Monoclinic Ca2La4CoNi3 from first principles

Ca2La4CoNi3 was built from CaLa2Ni2 (Cmmm) by replacing 25% of the Ni by Co in an ordered pattern.

r2SCAN: meta-GGA DFT, gave the structure
PBEsol: plane-wave DFT, relaxed for itself
MACE-MPA-0: machine-learned potential, relaxed for itself

Computing times, on virtual CPUs of a shared AMD EPYC server
Method | k-points | One run
r2SCAN | 6×6×4 | 3.3 min on 1 CPU
PBEsol | 6×6×4 | 98 s on 1 CPU
MACE-MPA-0 | n/a | under 1 s on 1 CPU
One run is the wall time to compute the 10-atom cell from scratch, at fixed geometry with those k-points, plus any analysis of its bands, orbitals and charges, which differs between methods.

The properties listed below are for a state with no moment on Co or Ni. The density of states is a broadened average over interpolated bands, and can be 20% or more from the value at the Fermi level itself.

{"space_group": "Cm (No. 8)", "abc_angstrom": [8.124, 7.75, 8.67], "angles": [90, 103.5, 90], "sites": [["Ca", "2a", 0, 0, 0.0009], ["Ca", "2a", 0.5016, 0, 0.0062], ["Co", "2a", 0.6017, 0, 0.4038], ["Ni", "2a", 0.1005, 0, 0.4033], ["Ni", "2a", 0.4016, 0, 0.5928], ["Ni", "2a", 0.8953, 0, 0.5938], ["La", "4b", 0.1704, 0.2492, 0.6807], ["La", "4b", 0.3293, 0.2499, 0.3188]]}

Formation energy (eV/atom): r2SCAN gives −0.128, PBEsol gives −0.174, MACE-MPA-0 gives −0.215
Volume per atom (Å³): r2SCAN gives 26.54, PBEsol gives 25.14, MACE-MPA-0 gives 26.48
Bulk modulus (GPa): PBEsol gives 42, MACE-MPA-0 gives 37
Density of states within 0.4 eV of E_F (states/eV per atom): r2SCAN gives 0.86, PBEsol gives 0.90

It has no band gap in r2SCAN.

At 0 K, r2SCAN finds no imaginary vibration at the zone centre. Its r2SCAN energy of mixing from CaLa2Ni2 and CaLa2Co2 in the Cmmm structure is +4 meV/atom.